Relaxed structures: Ti2PtPdSi2

A uniaxial stress strained Ti2PtPdSi2 along [001]. Positive strain is tensile. Indices refer to the conventional cell of the ordered crystal (Pmn21). The atoms and the rest of the lattice relaxed, so that the only stress is the imposed one.

Ti2PtPdSi2 (Pmn21), -2.4% uniaxial strain along [001], relaxed in r2SCAN (VASP):
{"group": "Pmn2_1", "cell": {"a": 3.821, "b": 6.382, "c": 7.189}, "sites": [["Pd", "2a", 0, 0.3954, 0.0621], ["Pt", "2a", 0, 0.8965, 0.4387], ["Si", "2a", 0, 0.0054, 0.1233], ["Si", "2a", 0, 0.5075, 0.3758], ["Ti", "2a", 0, 0.2762, 0.6765], ["Ti", "2a", 0, 0.7748, 0.8236]]}

Ti2PtPdSi2 (Pmn21), -2.4% uniaxial strain along [001], relaxed in PBE (VASP):
{"group": "Pmn2_1", "cell": {"a": 3.841, "b": 6.397, "c": 7.232}, "sites": [["Pd", "2a", 0, 0.3961, 0.0614], ["Pt", "2a", 0, 0.8971, 0.4393], ["Si", "2a", 0, 0.0046, 0.1235], ["Si", "2a", 0, 0.5066, 0.3757], ["Ti", "2a", 0, 0.2767, 0.6767], ["Ti", "2a", 0, 0.7757, 0.8234]]}

Ti2PtPdSi2 (Pmn21), -1.2% uniaxial strain along [001], relaxed in r2SCAN (VASP):
{"group": "Pmn2_1", "cell": {"a": 3.803, "b": 6.362, "c": 7.278}, "sites": [["Pd", "2a", 0, 0.3957, 0.063], ["Pt", "2a", 0, 0.8972, 0.4377], ["Si", "2a", 0, 0.0054, 0.1239], ["Si", "2a", 0, 0.5077, 0.3752], ["Ti", "2a", 0, 0.2776, 0.6759], ["Ti", "2a", 0, 0.776, 0.8242]]}

Ti2PtPdSi2 (Pmn21), -1.2% uniaxial strain along [001], relaxed in PBE (VASP):
{"group": "Pmn2_1", "cell": {"a": 3.824, "b": 6.379, "c": 7.321}, "sites": [["Pd", "2a", 0, 0.3964, 0.0625], ["Pt", "2a", 0, 0.8976, 0.4382], ["Si", "2a", 0, 0.0045, 0.124], ["Si", "2a", 0, 0.5067, 0.3752], ["Ti", "2a", 0, 0.2779, 0.6763], ["Ti", "2a", 0, 0.7768, 0.8238]]}

Ti2PtPdSi2 (Pmn21), +1.2% uniaxial strain along [001], relaxed in r2SCAN (VASP):
{"group": "Pmn2_1", "cell": {"a": 3.768, "b": 6.33, "c": 7.455}, "sites": [["Pd", "2a", 0, 0.3961, 0.0654], ["Pt", "2a", 0, 0.8982, 0.4353], ["Si", "2a", 0, 0.0057, 0.1246], ["Si", "2a", 0, 0.5083, 0.3744], ["Ti", "2a", 0, 0.2795, 0.6749], ["Ti", "2a", 0, 0.7776, 0.8254]]}

Ti2PtPdSi2 (Pmn21), +1.2% uniaxial strain along [001], relaxed in PBE (VASP):
{"group": "Pmn2_1", "cell": {"a": 3.789, "b": 6.344, "c": 7.499}, "sites": [["Pd", "2a", 0, 0.3968, 0.0649], ["Pt", "2a", 0, 0.8987, 0.4357], ["Si", "2a", 0, 0.0048, 0.1246], ["Si", "2a", 0, 0.5072, 0.3745], ["Ti", "2a", 0, 0.2798, 0.6755], ["Ti", "2a", 0, 0.7785, 0.8248]]}

Ti2PtPdSi2 (Pmn21), +2.4% uniaxial strain along [001], relaxed in r2SCAN (VASP):
{"group": "Pmn2_1", "cell": {"a": 3.75, "b": 6.317, "c": 7.543}, "sites": [["Pd", "2a", 0, 0.3963, 0.0667], ["Pt", "2a", 0, 0.8987, 0.4339], ["Si", "2a", 0, 0.0061, 0.1248], ["Si", "2a", 0, 0.5088, 0.3742], ["Ti", "2a", 0, 0.2802, 0.6743], ["Ti", "2a", 0, 0.7783, 0.8261]]}

Ti2PtPdSi2 (Pmn21), +2.4% uniaxial strain along [001], relaxed in PBE (VASP):
{"group": "Pmn2_1", "cell": {"a": 3.771, "b": 6.332, "c": 7.588}, "sites": [["Pd", "2a", 0, 0.3971, 0.0662], ["Pt", "2a", 0, 0.8991, 0.4344], ["Si", "2a", 0, 0.0053, 0.1249], ["Si", "2a", 0, 0.5077, 0.3742], ["Ti", "2a", 0, 0.2806, 0.6748], ["Ti", "2a", 0, 0.7792, 0.8256]]}

Ti2PtPdSi2 (Pmn21), +2.4% uniaxial strain along [001], other dimensions held, relaxed in r2SCAN (VASP):
{"group": "Pmn2_1", "cell": {"a": 3.786, "b": 6.344, "c": 7.543}, "sites": [["Pd", "2a", 0, 0.3961, 0.0663], ["Pt", "2a", 0, 0.8987, 0.4343], ["Si", "2a", 0, 0.0063, 0.1244], ["Si", "2a", 0, 0.509, 0.3746], ["Ti", "2a", 0, 0.2797, 0.6748], ["Ti", "2a", 0, 0.7779, 0.8257]]}

Ti2PtPdSi2 (Pmn21), +2.4% uniaxial strain along [001], other dimensions held, relaxed in PBE (VASP):
{"group": "Pmn2_1", "cell": {"a": 3.806, "b": 6.361, "c": 7.588}, "sites": [["Pd", "2a", 0, 0.3969, 0.0658], ["Pt", "2a", 0, 0.8991, 0.4348], ["Si", "2a", 0, 0.0054, 0.1245], ["Si", "2a", 0, 0.5079, 0.3746], ["Ti", "2a", 0, 0.28, 0.6753], ["Ti", "2a", 0, 0.7788, 0.8251]]}
